Monoclinic CsAuClF2 from first principles

The starting structure is a calculated one, made by putting other elements into a structure from the Materials Project or the Crystallography Open Database and relaxing it with the learned potential PET-OMat.

Structure relaxed by r2SCAN in our DFT code. Also run on that structure: the hybrid HSE06 (Quantum ESPRESSO). Relaxed separately: PBEsol (our DFT code).

Computing times, on virtual CPUs of a shared AMD EPYC server
Method | k-points | One run
r2SCAN (our DFT code) | 5×5×3 | 68 s on 1 CPU
PBEsol (our DFT code) | 5×5×3 | 41 s on 1 CPU
SCAN (GPAW) | 5×5×3 | not given
MGGAC (VASP) | 5×5×3 | not given
HSE06 (Quantum ESPRESSO) | 3×3×2 | not given
HSE03 (our DFT code) | 3×3×2 | 56 s on 1 CPU
One run is the wall time to compute the 10-atom cell from scratch, at fixed geometry with those k-points, plus any analysis of its bands, orbitals and charges, which differs between methods.

The HSE06 k-mesh misses a band edge, which was reached by a step of 0.08 eV along the r2SCAN bands.

Property | r2SCAN | HSE06 | PBEsol
Band gap (eV) | 1.58 | 2.76 | 1.31
Formation energy (eV/atom) | −1.708 | n/a | −1.533
Volume per atom (Å³) | 27.34 | n/a | 27.06
Mean static permittivity | 4.8 | n/a | 5.5
Bulk modulus (GPa) | n/a | n/a | 10
Mean electronic permittivity | 2.51 | n/a | 2.64

In r2SCAN the gap is nearly direct; the valence edge is mainly Cl p and Au d; the conduction edge is mainly Au d and F p. PBEsol+D3(BJ) in the program GPAW disagrees on the volume per atom, giving 24.85 Å³. Local-orbital rev-vdW-DF2 in the program CP2K has no result, as its relaxation didn't settle in 14 steps.

At 0 K, r2SCAN finds no imaginary vibration at the zone centre.

{"space_group": "C2/m (No. 12)", "abc_angstrom": [10.092, 6.584, 8.976], "angles": [90, 113.53, 90], "sites": [["F", "8j", 0.0739, 0.2883, 0.4045], ["Cl", "4i", 0.245, 0, 0.1283], ["Cs", "4i", 0.2126, 0, 0.7153], ["Au", "2a", 0, 0, 0], ["Au", "2d", 0, 0.5, 0.5]]}